Relaxed structures: Ti3MoCo2

In Ti3MoCo2, a fraction x of the Mo atoms was replaced by Nb. Every composition used one cell of 12 atoms with 2 of these sites, and the atoms and the lattice relaxed.

Ti3MoCo2 (P4/mmm), relaxed in PBEsol (our DFT code):
{"group": "P4/mmm", "cell": {"a": 3.023, "c": 8.891}, "sites": [["Co", "2h", 0.5, 0.5, 0.1551], ["Mo", "1d", 0.5, 0.5, 0.5], ["Ti", "1a", 0, 0, 0], ["Ti", "2g", 0, 0, 0.3259]]}

Ti3MoCo2 (P4/mmm), relaxed in N12 (VASP):
{"group": "P4/mmm", "cell": {"a": 3.031, "c": 8.877}, "sites": [["Co", "2h", 0.5, 0.5, 0.1538], ["Mo", "1d", 0.5, 0.5, 0.5], ["Ti", "1a", 0, 0, 0], ["Ti", "2g", 0, 0, 0.3272]]}

Ti3MoCo2 (P4/mmm), relaxed in HSE06 (our DFT code):
{"group": "P4/mmm", "cell": {"a": 3.033, "c": 8.986}, "sites": [["Co", "2h", 0.5, 0.5, 0.1531], ["Mo", "1d", 0.5, 0.5, 0.5], ["Ti", "1a", 0, 0, 0], ["Ti", "2g", 0, 0, 0.3298]]}

Ti3MoCo2 (P4/mmm), relaxed in AM05 (SIESTA):
{"group": "P4/mmm", "cell": {"a": 3.022, "c": 8.91}, "sites": [["Co", "2h", 0.5, 0.5, 0.155], ["Mo", "1d", 0.5, 0.5, 0.5], ["Ti", "1a", 0, 0, 0], ["Ti", "2g", 0, 0, 0.3252]]}

Ti6NbMoCo4 (I4/mmm), relaxed in PBEsol (our DFT code):
{"group": "I4/mmm", "cell": {"a": 4.27, "c": 18.105}, "sites": [["Co", "4e", 0, 0, 0.1735], ["Co", "4e", 0, 0, 0.3266], ["Mo", "2a", 0, 0, 0], ["Nb", "2b", 0, 0, 0.5], ["Ti", "4d", 0, 0.5, 0.25], ["Ti", "8g", 0, 0.5, 0.091]]}

Ti6NbMoCo4 (I4/mmm), relaxed in N12 (VASP):
{"group": "I4/mmm", "cell": {"a": 4.277, "c": 18.108}, "sites": [["Co", "4e", 0, 0, 0.1741], ["Co", "4e", 0, 0, 0.3261], ["Mo", "2a", 0, 0, 0], ["Nb", "2b", 0, 0, 0.5], ["Ti", "4d", 0, 0.5, 0.25], ["Ti", "8g", 0, 0.5, 0.0907]]}

Ti6NbMoCo4 (I4/mmm), relaxed in HSE06 (our DFT code):
{"group": "I4/mmm", "cell": {"a": 4.282, "c": 18.314}, "sites": [["Co", "4e", 0, 0, 0.1743], ["Co", "4e", 0, 0, 0.3249], ["Mo", "2a", 0, 0, 0], ["Nb", "2b", 0, 0, 0.5], ["Ti", "4d", 0, 0.5, 0.25], ["Ti", "8g", 0, 0.5, 0.089]]}

Ti6NbMoCo4 (I4/mmm), relaxed in AM05 (SIESTA):
{"group": "I4/mmm", "cell": {"a": 4.27, "c": 18.145}, "sites": [["Co", "4e", 0, 0, 0.1736], ["Co", "4e", 0, 0, 0.3266], ["Mo", "2a", 0, 0, 0], ["Nb", "2b", 0, 0, 0.5], ["Ti", "4d", 0, 0.5, 0.25], ["Ti", "8g", 0, 0.5, 0.0913]]}

Ti3NbCo2 (P4/mmm), relaxed in r2SCAN (our DFT code):
{"group": "P4/mmm", "cell": {"a": 2.999, "c": 9.605}, "sites": [["Co", "2h", 0.5, 0.5, 0.1477], ["Nb", "1d", 0.5, 0.5, 0.5], ["Ti", "1a", 0, 0, 0], ["Ti", "2g", 0, 0, 0.3016]]}
